Relaxed structures: AgCd

In AgCd, every Cd atom was replaced by Mg, Ga or In. Each began in the structure of AgCd, and the atoms and the lattice relaxed within its symmetry.

AgCd (Pm-3m), relaxed in PBEsol+D3(BJ) (Quantum ESPRESSO):
{"group": "Pm-3m", "cell": {"a": 3.247}, "sites": [["Ag", "1a", 0, 0, 0], ["Cd", "1b", 0.5, 0.5, 0.5]]}

AgCd (Pm-3m), relaxed in r2SCAN+D3(BJ) (GPAW):
{"group": "Pm-3m", "cell": {"a": 3.317}, "sites": [["Ag", "1a", 0, 0, 0], ["Cd", "1b", 0.5, 0.5, 0.5]]}

AgMg (Pm-3m), relaxed in r2SCAN+D3(BJ) (GPAW):
{"group": "Pm-3m", "cell": {"a": 3.275}, "sites": [["Ag", "1a", 0, 0, 0], ["Mg", "1b", 0.5, 0.5, 0.5]]}

AgGa (Pm-3m), unstable to distortion according to a learned potential, relaxed in r2SCAN+D3(BJ) (GPAW):
{"group": "Pm-3m", "cell": {"a": 3.233}, "sites": [["Ag", "1a", 0, 0, 0], ["Ga", "1b", 0.5, 0.5, 0.5]]}

AgIn (Pm-3m), unstable to distortion according to a learned potential, relaxed in PBEsol+D3(BJ) (Quantum ESPRESSO):
{"group": "Pm-3m", "cell": {"a": 3.35}, "sites": [["Ag", "1a", 0, 0, 0], ["In", "1b", 0.5, 0.5, 0.5]]}

AgIn (Pm-3m), unstable to distortion according to a learned potential, relaxed in r2SCAN+D3(BJ) (GPAW):
{"group": "Pm-3m", "cell": {"a": 3.432}, "sites": [["Ag", "1a", 0, 0, 0], ["In", "1b", 0.5, 0.5, 0.5]]}

AgIn (Pm-3m), held on the lattice of AgCd, relaxed in r2SCAN (VASP):
{"group": "Pm-3m", "cell": {"a": 3.347}, "sites": [["Ag", "1a", 0, 0, 0], ["In", "1b", 0.5, 0.5, 0.5]]}

AgIn (Pm-3m), held on the lattice of AgCd, relaxed in PBEsol (VASP):
{"group": "Pm-3m", "cell": {"a": 3.311}, "sites": [["Ag", "1a", 0, 0, 0], ["In", "1b", 0.5, 0.5, 0.5]]}

AgIn (Pm-3m), held on the lattice of AgCd, relaxed in r2SCAN+D3(BJ) (GPAW):
{"group": "Pm-3m", "cell": {"a": 3.317}, "sites": [["Ag", "1a", 0, 0, 0], ["In", "1b", 0.5, 0.5, 0.5]]}
